AgGaSSe (R3m)

AgGaSSe was built from InGaSSe (R3m; itself made from InSe by substitution) by replacing In by Ag.

Structure relaxed by PBE+D3(BJ) in the program VASP. Relaxed separately: LDA (GPAW).

Computing times, on virtual CPUs of a shared server
Method | k-points | One run
PBE+D3(BJ) (VASP) | 12×12×12 | not given
LDA (GPAW) | 12×12×12 | 3.4 min on 8 CPUs
r2SCAN+D3(BJ) (GPAW) | 12×12×12 | 12 min on 8 CPUs
One run is the wall time to compute the 4-atom cell from scratch, at fixed geometry with those k-points, plus any analysis of its bands, orbitals and charges, which differs between methods.

A machine-learned potential finds that this structure, once disturbed, distorts and gains at least 195 meV per atom. The density of states is a broadened average over interpolated bands, and can be 20% or more from the value at the Fermi level itself. The formation energy's elemental references include the S8 molecule. The Fermi velocity is from interpolated bands, which at times puts it 10 to 20% too low.

Formation energy (eV/atom): PBE+D3(BJ) gives −0.022, LDA gives −0.047
Volume per atom (Å³): PBE+D3(BJ) gives 21.82, LDA gives 21.14
Density of states at E_F (states/eV per atom): PBE+D3(BJ) gives 0.82, LDA gives 0.76
Mean Fermi velocity (10⁵ m/s): PBE+D3(BJ) gives 3.5, LDA gives 3.7

It has no band gap in PBE+D3(BJ). Local-orbital optB88-vdW in the program CP2K disagrees on the volume per atom, giving 23.51 Å³.

The crystal is trigonal (R3m). Its primitive cell in fractional coordinates:
a, b, c = 3.569, 3.569, 8.176 Å; α, β, γ = 102.61°, 90°, 60°
S 0.3828 0.2343 0.8515
Ga 0.0015 0.997 0.9956
Se 0.1627 0.6745 0.5118
Ag 0.8953 0.2095 0.3142